Relaxed structures: CaSnN2

In CaSnN2, one N atom in 16 was replaced by C, O or P. All runs used one cell of 32 atoms, in which the atoms and the lattice relaxed.

CaSnN2 (I-42d), relaxed in HISS (our DFT code):
{"group": "I-42d", "cell": {"a": 5.559, "c": 8.094}, "sites": [["Ca", "4a", 0, 0, 0], ["N", "8d", 0.1992, 0.25, 0.625], ["Sn", "4b", 0, 0, 0.5]]}

CaSnN2 (I-42d), relaxed in LDA (CP2K):
{"group": "I-42d", "cell": {"a": 5.577, "c": 7.812}, "sites": [["Ca", "4a", 0, 0, 0], ["N", "8d", 0.2023, 0.75, 0.625], ["Sn", "4b", 0, 0, 0.5]]}

C substituting for N in CaSnN2 (I-42d), 1 in 16, spin-polarized, relaxed in r2SCAN (our DFT code):
32
Lattice="5.6729 -5.6737 -0.0208 5.6729 5.6737 -0.0208 -0.0291 5.6737 7.8964" pbc="T T T"
Sn 8.452 -2.855 -0.03
Sn 2.86 -2.831 0
Ca 5.684 5.776 0.155
N 7.36 4.25 0.943
N 3.969 1.401 0.985
N 7.313 -1.49 1.079
N 9.654 1.495 1.064
Sn 8.49 0.007 1.921
Ca 5.693 2.8 1.923
Sn 2.835 -0.024 1.977
Ca 5.633 -2.804 2.163
N 4.307 4.534 2.817
N 7.08 1.134 2.935
N 1.407 1.113 2.956
N 4.181 -1.14 3.074
Ca 2.854 2.869 3.728
Sn 5.671 0.007 3.95
Ca 8.468 2.8 3.948
Sn 5.652 5.65 3.914
N 4.507 1.495 4.806
N 1.174 4.184 4.812
N 6.8 4.25 4.927
N 4.519 7.075 4.906
Ca 8.476 5.776 5.715
Sn 5.628 2.842 5.891
Ca 2.794 5.643 5.918
Sn 5.708 8.492 5.9
N 7.031 1.654 6.857
N 4.229 3.995 6.894
C 9.902 4.036 6.873
N 7.101 7.328 6.909
Ca 5.665 5.643 7.869

C substituting for N in CaSnN2 (I-42d), 1 in 16, spin-polarized, relaxed in PBEsol (our DFT code):
32
Lattice="5.6748 -5.6742 -0.0195 5.6748 5.6742 -0.0195 -0.0277 5.6742 7.7569" pbc="T T T"
Sn 2.862 -2.832 0.001
Ca 5.686 5.769 0.145
N 7.348 4.251 0.927
N 3.985 1.402 0.963
N 9.676 1.493 1.046
N 7.303 -1.49 1.058
Sn 2.837 -0.021 1.94
Sn 8.492 0.007 1.883
Ca 5.693 2.801 1.881
Ca 5.638 -2.806 2.123
N 4.307 4.519 2.767
N 1.408 1.131 2.904
N 7.083 1.149 2.884
N 4.184 -1.155 3.022
Ca 2.853 2.869 3.665
Sn 5.655 5.653 3.848
Sn 5.674 0.007 3.886
Ca 8.473 2.801 3.888
N 4.49 1.493 4.723
N 1.189 4.185 4.731
N 6.818 4.251 4.842
N 4.507 7.076 4.826
Ca 8.48 5.769 5.624
Sn 5.63 2.843 5.788
Ca 2.797 5.643 5.812
Sn 5.707 8.497 5.811
N 7.035 1.638 6.731
N 4.232 4.013 6.773
C 9.907 4.052 6.753
N 7.103 7.312 6.795
Sn 8.431 2.822 7.715
Ca 5.667 5.643 7.733

C substituting for N in CaSnN2 (I-42d), 1 in 16, spin-polarized, relaxed in HSE06 (our DFT code):
32
Lattice="5.6183 -5.6214 -0.0221 5.6183 5.6214 -0.0221 -0.03 5.6214 8.085" pbc="T T T"
Sn 2.827 -2.804 -0.001
Sn 8.372 -2.831 -0.015
Ca 5.633 -0.025 -0.021
Ca 0.013 0.101 0.147
N 3.923 1.388 1.018
N 7.294 4.212 0.968
N 7.249 -1.465 1.089
N 9.55 1.468 1.066
Sn 2.805 -0.023 2.027
Sn 8.409 0.005 1.973
Ca 5.634 2.781 1.975
Ca 5.579 -2.784 2.181
N 4.255 4.494 2.909
N 1.393 1.099 3.026
N 7.012 1.119 3.004
N 4.15 -1.127 3.122
Ca 2.826 2.837 3.85
Sn 5.615 0.005 4.035
Ca 8.389 2.781 4.034
Sn 5.6 5.598 4.004
N 4.473 1.468 4.943
N 1.156 4.156 4.941
N 6.729 4.212 5.04
N 4.482 7.01 5.012
Ca 8.392 5.722 5.883
Sn 5.578 2.817 6.032
Sn 5.651 8.412 6.024
Ca 2.772 5.596 6.052
N 6.967 1.653 7.028
C 9.806 3.979 7.036
N 4.188 3.948 7.058
N 7.027 7.274 7.066

C substituting for N in CaSnN2 (I-42d), 1 in 16, spin-polarized, relaxed in HISS (our DFT code):
32
Lattice="5.5788 -5.5818 -0.0225 5.5788 5.5818 -0.0225 -0.0302 5.5818 8.1027" pbc="T T T"
Sn 2.805 -2.784 -0.001
Sn 8.315 -2.811 -0.01
Ca 5.592 -0.022 -0.02
Ca 0.013 0.098 0.142
N 3.88 1.38 1.024
N 7.258 4.181 0.974
N 7.214 -1.451 1.085
N 9.465 1.454 1.062
Sn 2.785 -0.023 2.032
Sn 8.349 0.004 1.981
Ca 5.593 2.763 1.987
Ca 5.54 -2.767 2.171
N 4.22 4.477 2.927
N 1.383 1.077 3.033
N 6.962 1.096 3.01
N 4.126 -1.105 3.117
Ca 2.805 2.815 3.872
Sn 5.575 0.004 4.04
Ca 8.332 2.763 4.034
Sn 5.561 5.559 4.011
N 4.46 1.454 4.959
N 1.132 4.131 4.958
N 6.667 4.181 5.047
N 4.466 6.961 5.019
Ca 8.332 5.68 5.901
Sn 5.54 2.797 6.045
Sn 5.61 8.352 6.031
Ca 2.754 5.56 6.064
N 6.918 1.659 7.048
N 4.158 3.903 7.073
C 9.737 3.935 7.05
N 6.976 7.241 7.076

C substituting for N in CaSnN2 (I-42d), 1 in 16, spin-polarized, relaxed in LDA (CP2K):
32
Lattice="5.6073 -5.607 -0.0207 5.6073 5.607 -0.0207 -0.029 5.607 7.7617" pbc="T T T"
Sn 2.825 -2.798 -0.001
Ca 5.612 5.693 0.121
N 7.281 4.202 0.925
N 3.918 1.386 0.971
N 9.536 1.467 1.03
N 7.239 -1.467 1.053
Sn 2.798 -0.019 1.94
Sn 8.393 0.007 1.892
Ca 5.623 2.772 1.887
Ca 5.572 -2.777 2.106
N 4.253 4.486 2.785
N 1.391 1.098 2.905
N 6.998 1.117 2.885
N 4.136 -1.121 3.005
Ca 2.817 2.83 3.685
Sn 5.592 5.588 3.85
Sn 5.603 0.007 3.878
Ca 8.373 2.772 3.882
N 4.461 1.467 4.74
N 1.15 4.14 4.737
N 6.716 4.202 4.845
N 4.471 6.993 4.82
Ca 8.384 5.693 5.649
Sn 5.564 2.809 5.791
Ca 2.764 5.58 5.813
Sn 5.632 8.4 5.807
N 6.954 1.645 6.738
N 4.18 3.941 6.776
C 9.787 3.97 6.755
N 7.013 7.252 6.793
Sn 8.335 2.793 7.725
Ca 5.596 5.58 7.739

O substituting for N in CaSnN2 (I-42d), 1 in 16, relaxed in r2SCAN (our DFT code):
32
Lattice="5.6315 -5.623 0.0104 5.6315 5.623 0.0104 0.0167 5.623 8.0961" pbc="T T T"
Ca 5.619 0.011 0.034
Sn 2.783 2.774 0.046
N 7.319 -1.379 0.98
N 3.986 1.438 1.037
N 9.603 1.377 0.985
N 7.284 4.214 1.034
Ca 5.631 -2.821 1.993
Sn 2.816 0.005 2.031
Sn 8.462 -0.002 2.047
Ca 5.642 2.817 2.095
N 4.245 -1.15 3.007
N 7.046 1.14 3.049
N 1.414 1.169 3.039
N 4.214 4.473 3.08
Ca 8.449 2.817 4.003
Sn 5.629 -0.002 4.051
Ca 2.829 2.802 4.094
Sn 5.644 5.628 4.057
N 4.488 1.377 5.113
N 1.141 4.244 5.108
N 6.807 4.214 5.064
N 4.474 7.061 5.05
Sn 5.677 8.397 6.042
Sn 5.644 2.818 6.084
Ca 2.841 5.634 6.054
Ca 8.442 5.612 6.135
N 7.054 1.662 7.101
O 9.87 3.944 7.102
N 4.238 3.974 7.092
N 7.054 7.285 7.093
Ca 5.666 -0.011 8.059
Sn 2.833 2.818 8.099

O substituting for N in CaSnN2 (I-42d), 1 in 16, relaxed in PBEsol (our DFT code):
32
Lattice="5.6314 -5.6222 0.01 5.6314 5.6222 0.01 0.0163 5.6222 7.9727" pbc="T T T"
Ca 5.619 0.011 0.033
Sn 2.783 2.773 0.048
N 7.302 -1.379 0.967
N 4.002 1.437 1.024
N 9.618 1.377 0.969
N 7.269 4.214 1.017
Ca 5.629 -2.821 1.964
Sn 2.816 0.004 2.001
Sn 8.462 -0.002 2.017
Ca 5.643 2.817 2.06
N 4.244 -1.167 2.962
N 1.414 1.184 2.992
N 7.045 1.158 3.002
N 4.215 4.456 3.032
Ca 8.448 2.817 3.945
Sn 5.629 -0.002 3.988
Ca 2.83 2.801 4.03
Sn 5.644 5.627 3.994
N 4.473 1.377 5.035
N 1.158 4.243 5.028
N 6.822 4.214 4.988
N 4.458 7.059 4.97
Sn 5.677 8.396 5.947
Sn 5.644 2.818 5.991
Ca 2.841 5.633 5.962
Ca 8.441 5.612 6.041
N 7.054 1.646 6.991
N 4.238 3.989 6.984
O 9.869 3.963 6.994
N 7.053 7.268 6.987
Ca 5.666 -0.01 7.936
Sn 2.832 2.818 7.976

O substituting for N in CaSnN2 (I-42d), 1 in 16, relaxed in LDA (CP2K):
32
Lattice="5.5734 -5.5623 0.0072 5.5734 5.5623 0.0072 0.0122 5.5623 7.9636" pbc="T T T"
Ca 5.568 0.012 0.015
Sn 2.747 2.751 0.039
Ca 5.581 5.554 0.012
N 7.237 -1.372 0.981
N 3.934 1.418 1.009
N 9.493 1.379 0.994
N 7.222 4.16 1.019
Ca 5.57 -2.783 1.983
Sn 2.791 0.001 1.998
Sn 8.368 -0.002 2.007
Ca 5.582 2.778 2.058
N 4.192 -1.13 2.981
N 1.398 1.139 2.988
N 6.971 1.118 2.995
N 4.178 4.432 3.002
Ca 8.36 2.778 3.933
Sn 5.575 -0.002 3.983
Ca 2.799 2.779 4.001
Sn 5.578 5.564 3.986
N 4.45 1.379 4.996
N 1.132 4.19 5.003
N 6.72 4.16 4.972
N 4.436 6.98 4.974
Sn 5.622 8.313 5.945
Sn 5.578 2.784 5.982
Ca 2.802 5.574 5.969
Ca 8.361 5.554 5.979
N 6.959 1.645 6.994
N 4.191 3.922 6.974
O 9.764 3.931 6.981
N 6.995 7.207 6.96
Sn 2.804 2.784 7.965

P substituting for N in CaSnN2 (I-42d), 1 in 16, relaxed in r2SCAN (our DFT code):
32
Lattice="5.6869 -5.6777 -0.0309 5.6869 5.6777 -0.0309 -0.0439 5.6777 8.0951" pbc="T T T"
Sn 2.903 -2.852 0.015
Sn 8.353 -2.933 0.057
Ca 0.116 0.246 0.518
N 7.434 4.252 0.94
N 3.947 1.35 1.005
N 7.286 -1.534 1.212
N 9.665 1.573 1.203
Ca 5.723 2.796 1.824
Sn 2.88 -0.085 2.05
Sn 8.493 0.033 1.951
Ca 5.599 -2.767 2.414
N 4.352 4.551 2.753
N 1.405 1.052 3.028
N 7.092 1.144 2.997
N 4.145 -1.127 3.272
Ca 2.898 2.911 3.611
Sn 5.691 0.033 4.043
Sn 5.617 5.593 3.975
Ca 8.462 2.796 4.17
N 4.519 1.573 4.791
N 1.212 4.143 4.813
N 4.55 7.028 5.02
N 6.75 4.252 5.054
Ca 8.382 5.924 5.507
Sn 5.831 8.422 5.938
Sn 5.594 2.826 6.01
Ca 2.751 5.59 6.12
N 6.985 1.628 7.011
P 9.914 4.2 7.029
N 4.227 3.972 7.06
N 7.156 7.306 7.078
Ca 5.703 5.59 8.001

P substituting for N in CaSnN2 (I-42d), 1 in 16, relaxed in PBEsol (our DFT code):
32
Lattice="5.6791 -5.6723 -0.0272 5.6791 5.6723 -0.0272 -0.0391 5.6723 7.9944" pbc="T T T"
Sn 2.901 -2.849 0.019
Sn 8.343 -2.933 0.054
Ca 0.12 0.246 0.516
N 7.408 4.251 0.928
N 3.96 1.346 0.984
N 7.263 -1.534 1.201
N 9.672 1.574 1.201
Ca 5.716 2.791 1.8
Sn 8.483 0.031 1.924
Sn 2.881 -0.084 2.025
Ca 5.596 -2.761 2.389
N 4.351 4.531 2.709
N 1.405 1.069 2.991
N 7.084 1.154 2.964
N 4.138 -1.141 3.246
Ca 2.894 2.912 3.566
Sn 5.608 5.588 3.93
Sn 5.685 0.031 4.004
Ca 8.452 2.791 4.128
N 4.497 1.574 4.727
N 1.226 4.139 4.754
N 6.76 4.251 4.999
N 4.529 7.019 4.971
Ca 8.369 5.919 5.439
Sn 5.588 2.824 5.936
Sn 5.826 8.412 5.874
Ca 2.75 5.584 6.045
N 6.979 1.61 6.917
P 9.904 4.215 6.948
N 4.225 3.985 6.975
N 7.15 7.282 7.005
Ca 5.7 5.584 7.904

P substituting for N in CaSnN2 (I-42d), 1 in 16, relaxed in HSE06 (our DFT code):
32
Lattice="5.6562 -5.6457 -0.0324 5.6562 5.6457 -0.0324 -0.0454 5.6457 8.1871" pbc="T T T"
Sn 2.883 -2.836 0.009
Sn 8.31 -2.915 0.067
Ca 0.116 0.243 0.508
N 3.917 1.344 1.03
N 7.406 4.225 0.959
N 7.252 -1.52 1.215
N 9.601 1.555 1.193
Ca 5.694 2.783 1.85
Sn 8.447 0.032 1.976
Sn 2.862 -0.085 2.08
Ca 5.564 -2.754 2.424
N 4.325 4.53 2.792
N 7.053 1.129 3.03
N 1.397 1.04 3.062
N 4.125 -1.116 3.299
Ca 2.886 2.891 3.668
Sn 5.588 5.561 4.012
Sn 5.66 0.032 4.083
Ca 8.413 2.783 4.209
N 4.506 1.555 4.866
N 1.199 4.126 4.877
N 6.701 4.225 5.101
N 4.534 6.989 5.061
Ca 8.334 5.889 5.584
Sn 5.796 8.377 5.992
Sn 5.567 2.81 6.082
Ca 2.736 5.563 6.186
N 6.948 1.632 7.103
N 4.202 3.94 7.139
P 9.859 4.169 7.107
N 7.113 7.278 7.144
Ca 5.668 5.563 8.093

P substituting for N in CaSnN2 (I-42d), 1 in 16, relaxed in HISS (our DFT code):
32
Lattice="5.6229 -5.6106 -0.0326 5.6229 5.6106 -0.0326 -0.0455 5.6106 8.1746" pbc="T T T"
Sn 2.864 -2.82 0.008
Sn 8.264 -2.894 0.067
Ca 0.115 0.242 0.506
N 3.877 1.339 1.034
N 7.376 4.196 0.961
N 7.225 -1.51 1.209
N 9.527 1.541 1.185
Ca 5.659 2.766 1.857
Sn 8.396 0.03 1.975
Sn 2.843 -0.083 2.076
Ca 5.532 -2.739 2.412
N 4.294 4.515 2.802
N 7.012 1.105 3.025
N 1.389 1.019 3.057
N 4.107 -1.095 3.28
Ca 2.868 2.871 3.67
Sn 5.557 5.528 4.006
Sn 5.627 0.03 4.074
Ca 8.364 2.766 4.192
N 4.496 1.541 4.864
N 1.175 4.101 4.873
N 4.523 6.95 5.048
N 6.647 4.196 5.088
Ca 8.285 5.852 5.576
Sn 5.759 8.327 5.982
Sn 5.536 2.791 6.074
Ca 2.722 5.531 6.173
N 6.908 1.638 7.098
N 4.177 3.899 7.128
P 9.8 4.137 7.096
N 7.07 7.249 7.126
Ca 5.633 5.531 8.083

P substituting for N in CaSnN2 (I-42d), 1 in 16, relaxed in LDA (CP2K):
32
Lattice="5.623 -5.6151 -0.0292 5.623 5.6151 -0.0292 -0.0419 5.6151 7.9538" pbc="T T T"
Sn 2.871 -2.819 0.016
Sn 8.263 -2.902 0.05
Ca 0.115 0.243 0.508
N 7.355 4.211 0.915
N 3.899 1.334 0.989
N 7.214 -1.52 1.194
N 9.551 1.554 1.179
Ca 5.659 2.764 1.789
Sn 8.401 0.032 1.923
Sn 2.847 -0.084 2.012
Ca 5.539 -2.737 2.374
N 4.309 4.506 2.707
N 7.013 1.124 2.946
N 1.39 1.036 2.975
N 4.094 -1.109 3.214
Ca 2.864 2.878 3.548
Sn 5.556 5.531 3.91
Sn 5.625 0.032 3.97
Ca 8.367 2.764 4.103
N 4.475 1.554 4.714
N 1.189 4.095 4.727
N 4.504 6.949 4.933
N 6.671 4.211 4.977
Ca 8.288 5.859 5.414
Sn 5.763 8.328 5.842
Sn 5.532 2.796 5.905
Ca 2.718 5.528 6.013
N 6.908 1.617 6.882
N 4.181 3.92 6.938
P 9.804 4.156 6.908
N 7.076 7.232 6.964
Ca 5.643 5.528 7.862
